Crystal record: Li3OsO4 (C2/m)

The starting structure is a calculated one from the Open Quantum Materials Database.

Method
We optimised the atoms and lattice with plane-wave r2SCAN in our DFT code, keeping the symmetry. For comparison we relaxed it with PBEsol (our DFT code) and the machine-learned potential SevenNet-l3i5.

Computing times, on virtual CPUs of a shared AMD EPYC server
Method | k-points | One run
r2SCAN (our DFT code) | 14×14×8 | 2.5 min on 2 CPUs
r2SCAN (VASP) | 14×14×8 | not given
PBEsol (our DFT code) | 14×14×8 | 1.8 min on 2 CPUs
r2SCAN-L (VASP) | 14×14×8 | not given
r2SCAN+D3(BJ) (our DFT code) | 14×14×8 | 59 s on 2 CPUs
HSE06 (our DFT code) | 13×13×8 | 77 s on 16 CPUs
SevenNet-l3i5 | n/a | under 1 s on 1 CPU
One run is the wall time to compute the 8-atom cell from scratch, at fixed geometry with those k-points, plus any analysis of its bands, orbitals and charges, which differs between methods.

r2SCAN tends to overstate a metal's moments. r2SCAN often misses the gap of magnetic compounds like this one. Bulk Li3OsO4 was computed with parallel spins. At its relaxed geometry under PBEsol, the lower of two antiparallel starts ends about 20 meV per magnetic atom lower, so the moment, gap and stability given are not the ground state's.

Structure
The crystal is monoclinic (C2/m). Its primitive cell in JSON:
{"lattice_angstrom": [[4.8767, -1.4692, -0.0094], [4.8767, 1.4692, -0.0094], [-1.0692, 0.0, 4.9407]], "species": ["Li", "Li", "Li", "O", "O", "O", "O", "Os"], "fractional": [[0.0, 0.0, 0.0], [0.2519, 0.2519, 0.7792], [0.7481, 0.7481, 0.2208], [0.1164, 0.1164, 0.3868], [0.8836, 0.8836, 0.6132], [0.3811, 0.3811, 0.1463], [0.6189, 0.6189, 0.8537], [0.5, 0.5, 0.5]]}

Stability
At 0 K, SevenNet-l3i5 finds almost no stiffness against one strain.

Properties
Method | Formation energy (eV/atom) | Spin moment per atom (μB) | Volume per atom (Å³) | Bulk modulus (GPa)
r2SCAN | −1.762 | 0.29 | 8.85 | n/a
PBEsol | −1.643 | 0.25 | 8.75 | 70
SevenNet-l3i5 | −1.582 | n/a | 9.39 | n/a

It has no band gap in r2SCAN, and the states at the Fermi level are mainly Os d and O p.

Experiment
A sample of this composition has been made, with a cell that fits Fm-3m (Feng et al., 2019).